Crystal record: Ac2HfN2Te2 (I4/mmm)

This crystal was derived from Ac2HfN2S2 (I4/mmm) by replacing S by Te.

Method
Structure relaxed by HSE06 in the program VASP. Relaxed separately: r2SCAN (VASP) and the machine-learned potential SevenNet-0.

Computing times, on virtual CPUs of a shared Intel Xeon server
Method | k-points | One run
HSE06 (VASP) | 3×3×3 | 6 min on 6 CPUs
r2SCAN (VASP) | 6×6×6 | 4.4 min on 1 CPU
revTPSS (VASP) | 6×6×6 | 5.8 min on 2 CPUs
mBEEF (VASP) | 6×6×6 | 3.9 min on 1 CPU
revPBE0 (VASP) | 3×3×3 | 4.4 min on 4 CPUs
SevenNet-0 | n/a | under 1 s on 1 CPU
One run is the wall time to compute the 7-atom cell from scratch, at fixed geometry with those k-points, plus any analysis of its bands, orbitals and charges, which differs between methods. Semilocal runs correct the energies, forces and stresses of HSE06 (VASP) for a coarse k-mesh, and a single run's time leaves them out.

Spin-orbit coupling is left out of the properties listed below, though the crystal holds Ac and Te. Optical values are for the mean permittivity over polarisations, from direct transitions, broadened by 0.1 eV or more, and lack excitons, local fields and phonons. They have a k-mesh of their own (10×10×10), which can leave them a few per cent off. For HSE06 they come from its own bands, often on a coarser mesh. The onset of absorption is not the band gap. In tests on known crystals, it was typically 23% too low in PBEsol and 8% too low in r2SCAN, but 9% too high with the hybrid HSE06. In tests on transparent crystals, the index at 589 nm was typically 11% too high in PBEsol and 6% too high in r2SCAN, and 3 or 4% off with the hybrid HSE06. The HSE06 k-mesh is coarse, which can put its gap about 0.1 eV off.

Structure
data_Ac2HfN2Te2
_symmetry_space_group_name_H-M 'I4/mmm'
_symmetry_Int_Tables_number 139
_cell_length_a 4.384
_cell_length_b 4.384
_cell_length_c 17.348
_cell_angle_alpha 90
_cell_angle_beta 90
_cell_angle_gamma 90
loop_
_atom_site_label
_atom_site_fract_x
_atom_site_fract_y
_atom_site_fract_z
N1 0 0.5 0
Te1 0 0 0.1752
Hf1 0 0 0
Ac1 0 0 0.3973

Properties
Band gap (eV): HSE06 gives 1.51, r2SCAN gives 1.24
Formation energy (eV/atom): HSE06 gives −1.749, r2SCAN gives −1.837, SevenNet-0 gives −1.571
Volume per atom (Å³): HSE06 gives 23.81, r2SCAN gives 24.17, SevenNet-0 gives 23.35
Onset of strong absorption (10 per μm), in eV: HSE06 gives 2.62, r2SCAN gives 2.30
Reflectance at 589 nm (%): HSE06 gives 28.4, r2SCAN gives 30.4

In HSE06 the gap is direct; the valence edge is mainly Te p and N p; the conduction edge is mainly Hf d and Ac d. revPBE0 typically makes a semiconductor's gap 0.6 eV too wide. The hybrid revPBE0 in the program VASP disagrees on the band gap, giving 2.21 eV. PBEsol in the program VASP disagrees on the band gap, giving 0.59 eV.

Stability
At 0 K, PBEsol in the program VASP finds no imaginary vibration at the zone centre.